Relaxed structures: HfZr3S8

Sheets with different numbers of layers were taken from layered HfZr3S8, stacked as in the bulk. Each sheet stands free in vacuum, and its atoms and in-plane lattice relaxed.

A sheet of HfZr3S8 (P2/m), 1 layer, relaxed in r2SCAN+D3(BJ):
12
Lattice="3.6738 0 0 0 12.7008 0 0 0 15.924" pbc="T T F"
S 1.837 1.032 6.527
S 0 4.231 6.515
S 1.837 7.417 6.524
S 0 10.603 6.531
Hf 0 0 7.962
Zr 1.837 3.165 7.953
Zr 0 6.35 7.962
Zr 1.837 9.536 7.971
S 0 2.098 9.393
S 1.837 5.284 9.4
S 0 8.47 9.409
S 1.837 11.668 9.397

A sheet of HfZr3S8 (P2/m), 1 layer, relaxed in rVV10:
12
Lattice="3.7038 0 0 0 12.7987 0 0 0 15.924" pbc="T T F"
S 1.852 1.044 6.509
S 0 4.264 6.5
S 1.852 7.473 6.507
S 0 10.681 6.513
Hf 0 0 7.962
Zr 1.852 3.192 7.954
Zr 0 6.399 7.962
Zr 1.852 9.607 7.97
S 0 2.117 9.411
S 1.852 5.326 9.417
S 0 8.535 9.424
S 1.852 11.755 9.415

A sheet of HfZr3S8 (P2/m), 2 layers, relaxed in r2SCAN+D3(BJ):
24
Lattice="3.6701 0 0 0 12.6877 0 0 0 21.7725" pbc="T T F"
S 1.835 1.044 6.519
S 0 4.236 6.508
S 1.835 7.42 6.513
S 0 10.604 6.52
Zr 1.835 3.174 7.949
Hf 0 0.011 7.953
Zr 0 6.355 7.953
Zr 1.835 9.537 7.961
S 0 2.106 9.388
S 1.835 5.291 9.392
S 0 8.473 9.398
S 1.835 11.666 9.388
S 1.835 1.081 12.38
S 0 4.266 12.385
S 1.835 7.394 12.385
S 0 10.587 12.374
Zr 0 0.017 13.82
Zr 1.835 3.198 13.823
Hf 0 6.361 13.82
Zr 1.835 9.523 13.812
S 0 2.136 15.264
S 1.835 5.328 15.253
S 0 8.456 15.253
S 1.835 11.64 15.26

A sheet of HfZr3S8 (P2/m), 2 layers, relaxed in rVV10:
24
Lattice="3.7021 0 0 0 12.7925 0 0 0 21.7725" pbc="T T F"
S 1.851 1.055 6.508
S 0 4.271 6.498
S 1.851 7.479 6.501
S 0 10.688 6.507
Hf 0 0.011 7.958
Zr 1.851 3.202 7.955
Zr 0 6.407 7.957
Zr 1.851 9.612 7.963
S 0 2.126 9.412
S 1.851 5.336 9.416
S 0 8.542 9.421
S 1.851 11.758 9.412
S 1.851 1.089 12.357
S 0 4.298 12.36
S 1.851 7.459 12.36
S 0 10.675 12.352
Zr 0 0.018 13.815
Zr 1.851 3.223 13.818
Hf 0 6.414 13.814
Zr 1.851 9.605 13.809
S 0 2.154 15.275
S 1.851 5.37 15.265
S 0 8.529 15.265
S 1.851 11.738 15.272
